Computed properties of Mn4Fe3Pt (P2/m)

This crystal was built from Mn4Fe3Co (P2/m) by replacing Co by Pt. Relaxed with PBEsol (VASP) in place of PBEsol (GPAW), this cell has proportions that differ by 2%, so its geometry is uncertain.

PBEsol: plane-wave DFT (GPAW), gave the structure
PET-OMat-S: machine-learned potential, relaxed for itself
r2SCAN: meta-GGA DFT (VASP), at the PBEsol geometry

Computing times, on virtual CPUs of a shared Intel Xeon server
Method | k-points | One run
PBEsol (GPAW) | 8×10×7 | 23 min on 8 CPUs
r2SCAN (VASP) | 8×10×7 | not given
PET-OMat-S | n/a | under 1 s on 1 CPU
PBEsol+DMFT (w2dynamics) | 10×8×8 | not given
One run is the wall time to compute the 8-atom cell from scratch, at fixed geometry with those k-points, plus any analysis of its bands, orbitals and charges, which differs between methods. DMFT's k-points and times are for primitive cells, which can have fewer atoms, and one run covers its bands and all the iterations of its loop.

The formation energy's elemental references include antiferromagnetic fcc Mn. The density of states is a broadened average over interpolated bands, and can be 20% or more from the value at the Fermi level itself. The spins were started parallel, and another order may lie lower.

The crystal is monoclinic (P2/m). Its primitive cell in POSCAR format:
Mn4Fe3Pt
1.0
5.027 0 0.0002
0 3.5881 0
-2.4875 0 5.0257
Mn Fe Pt
4 3 1
Direct
0.247 0 0.4899
0.753 0 0.5101
0.1127 0.5 0.7487
0.8873 0.5 0.2513
0 0 0
0.3736 0.5 0.2596
0.6264 0.5 0.7404
0.5 0 0

Property | Method and value
Formation energy (eV/atom) | PET-OMat-S gives −0.020
Spin moment per atom (μB) | r2SCAN gives 2.56
Volume per atom (Å³) | PET-OMat-S gives 12.16
Bulk modulus (GPa) | PET-OMat-S gives 118
Density of states at E_F (states/eV per atom) | r2SCAN gives 1.17

Dynamical mean-field theory (PBEsol+DMFT in w2dynamics; U = 6.6 eV and J = 0.82 eV on Fe d; U = 6 eV and J = 0.76 eV on Mn d) describes the paramagnet at 600 K. Such results depend on U and J. The paramagnet is a metal whose quasiparticles are damped, so its mass enhancement is rough. It has a mass enhancement of 2.6 and unscreened d moments of up to 1.5 μB.

At 0 K, PET-OMat-S finds no imaginary vibration in a supercell of 64 atoms.